Relaxed structures: BN

Sheets with different numbers of (0001) layers were taken from layered BN, stacked as in the bulk. Each sheet stands free in vacuum, and its atoms and in-plane lattice relaxed.

A sheet of BN (P-6m2), 1 layer, relaxed in rVV10 (Quantum ESPRESSO):
2
Lattice="2.519 0 0 -1.2595 2.1815 0 0 0 13" pbc="T T F"
B 0 0 6.5
N 0 1.454 6.5

A sheet of BN (P-6m2), 2 layers, relaxed in rVV10 (Quantum ESPRESSO):
4
Lattice="2.5194 0 0 -1.2597 2.1818 0 0 0 16.3143" pbc="T T F"
B 0 0 6.485
N 0 1.455 6.484
N 1.26 0.727 9.83
B 0 1.455 9.829

A sheet of BN (P-6m2), 3 layers, relaxed in rVV10 (Quantum ESPRESSO):
6
Lattice="2.5194 0 0 -1.2597 2.1818 0 0 0 19.6287" pbc="T T F"
B 0 0 6.488
N 0 1.455 6.487
N 1.26 0.727 9.814
B 0 1.455 9.814
B 0 0 13.141
N 0 1.455 13.141

A sheet of BN (P-6m2), 4 layers, relaxed in rVV10 (Quantum ESPRESSO):
8
Lattice="2.5194 0 0 -1.2597 2.1819 0 0 0 22.943" pbc="T T F"
B 0 0 6.501
N 0 1.455 6.501
N 1.26 0.727 9.819
B 0 1.455 9.819
B 0 0 13.122
N 0 1.455 13.122
N 1.26 0.727 16.444
B 0 1.455 16.443
